CaCuOS (Cmcm)

This crystal was modelled from CaCoOS (Cmcm; itself made from BaCoSO by substitution) by replacing Co by Cu.

Quantum ESPRESSO relaxed the cell in PBE, with GBRV 1.5 ultrasoft PBE pseudopotentials, cutoffs of 45 Ry for the orbitals and 360 Ry for the density, and Gaussian smearing of 0.1 eV. A copy was also relaxed with the machine-learned potential MACE-MPA-0.

Computing times, on virtual CPUs of a shared server
Method | k-points | One run
PBE (Quantum ESPRESSO) | 11×11×7 | 3.6 min on 8 CPUs
MACE-MPA-0 | n/a | under 1 s on 1 CPU
One run is the wall time to compute the 8-atom cell from scratch, at fixed geometry with those k-points, plus any analysis of its bands, orbitals and charges, which differs between methods.

A machine-learned potential finds that this structure, once disturbed, distorts and gains at least 89 meV per atom. The density of states is a broadened average over interpolated bands, and can be 20% or more from the value at the Fermi level itself. The formation energy's elemental references include the S8 molecule.

Property | Method and value
Formation energy (eV/atom) | PBE gives −1.352
Volume per atom (Å³) | PBE gives 15.53, MACE-MPA-0 gives 15.67
Bulk modulus (GPa) | MACE-MPA-0 gives 82
Density of states at E_F (states/eV per atom) | PBE gives 0.59

It has no band gap in PBE, and the states at the Fermi level are mainly S p and Cu d.

At 0 K, MACE-MPA-0 finds it unstable, with imaginary vibration at the zone centre (down to 47i cm⁻¹).

data_CaCuOS
_symmetry_space_group_name_H-M 'Cmcm'
_symmetry_Int_Tables_number 63
_cell_length_a 3.449
_cell_length_b 12.621
_cell_length_c 5.71
_cell_angle_alpha 90
_cell_angle_beta 90
_cell_angle_gamma 90
loop_
_atom_site_label
_atom_site_fract_x
_atom_site_fract_y
_atom_site_fract_z
O1 0 0 0
S1 0 0.7212 0.25
Ca1 0 0.4132 0.25
Cu1 0 0.1148 0.25